Relaxed structures: Au2CuSn3

A uniaxial stress strained Au2CuSn3 along [0001]. Positive strain is tensile. The atoms and the rest of the lattice relaxed, so that the only stress is the imposed one.

Au2CuSn3 (P-3m1), -0.75% uniaxial strain along [0001], relaxed in PBEsol:
{"group": "P-3m1", "cell": {"a": 4.277, "c": 15.922}, "sites": [["Au", "1a", 0, 0, 0], ["Au", "1b", 0, 0, 0.5], ["Au", "2c", 0, 0, 0.176], ["Cu", "2c", 0, 0, 0.3375], ["Sn", "2d", "1/3", "2/3", 0.0877], ["Sn", "2d", "1/3", "2/3", 0.4122], ["Sn", "2d", "1/3", "2/3", 0.7372]]}

Au2CuSn3 (P-3m1), +0.75% uniaxial strain along [0001], relaxed in PBEsol:
{"group": "P-3m1", "cell": {"a": 4.258, "c": 16.162}, "sites": [["Au", "1a", 0, 0, 0], ["Au", "1b", 0, 0, 0.5], ["Au", "2c", 0, 0, 0.1763], ["Cu", "2c", 0, 0, 0.3377], ["Sn", "2d", "1/3", "2/3", 0.0877], ["Sn", "2d", "1/3", "2/3", 0.4125], ["Sn", "2d", "1/3", "2/3", 0.7372]]}

Au2CuSn3 (P-3m1), +1.5% uniaxial strain along [0001], relaxed in PBEsol (doubtful):
{"group": "P-3m1", "cell": {"a": 4.249, "c": 16.283}, "sites": [["Au", "1a", 0, 0, 0], ["Au", "1b", 0, 0, 0.5], ["Au", "2c", 0, 0, 0.1764], ["Cu", "2c", 0, 0, 0.3378], ["Sn", "2d", "1/3", "2/3", 0.0876], ["Sn", "2d", "1/3", "2/3", 0.4122], ["Sn", "2d", "1/3", "2/3", 0.7369]]}

Au2CuSn3 (P-3m1), +1.5% uniaxial strain along [0001], other dimensions held, relaxed in PBEsol:
{"group": "P-3m1", "cell": {"a": 4.268, "c": 16.283}, "sites": [["Au", "1a", 0, 0, 0], ["Au", "1b", 0, 0, 0.5], ["Au", "2c", 0, 0, 0.1764], ["Cu", "2c", 0, 0, 0.3378], ["Sn", "2d", "1/3", "2/3", 0.0875], ["Sn", "2d", "1/3", "2/3", 0.4123], ["Sn", "2d", "1/3", "2/3", 0.7371]]}
